Relaxed structures: Ga5AlN6

In Ga5AlN6, a fraction x of the N atoms was replaced by P. Every composition used one cell of 12 atoms with 6 of these sites, and the atoms and the lattice relaxed.

Ga5AlP6 (Cm), relaxed in PBEsol (VASP):
{"group": "Cm", "cell": {"a": 14.287, "b": 3.837, "c": 9.173, "beta": 105.85}, "sites": [["Al", "2a", 0.3889, 0, 0.2782], ["Ga", "2a", 0.056, 0, 0.6112], ["Ga", "2a", 0.1114, 0, 0.2214], ["Ga", "2a", 0.2222, 0.5, 0.9439], ["Ga", "2a", 0.2777, 0.5, 0.5558], ["Ga", "2a", 0.4448, 0, 0.8884], ["P", "2a", 0.0138, 0.5, 0.1528], ["P", "2a", 0.0694, 0.5, 0.7639], ["P", "2a", 0.1802, 0, 0.486], ["P", "2a", 0.2358, 0, 0.0968], ["P", "2a", 0.3471, 0.5, 0.8197], ["P", "2a", 0.4026, 0.5, 0.4318]]}
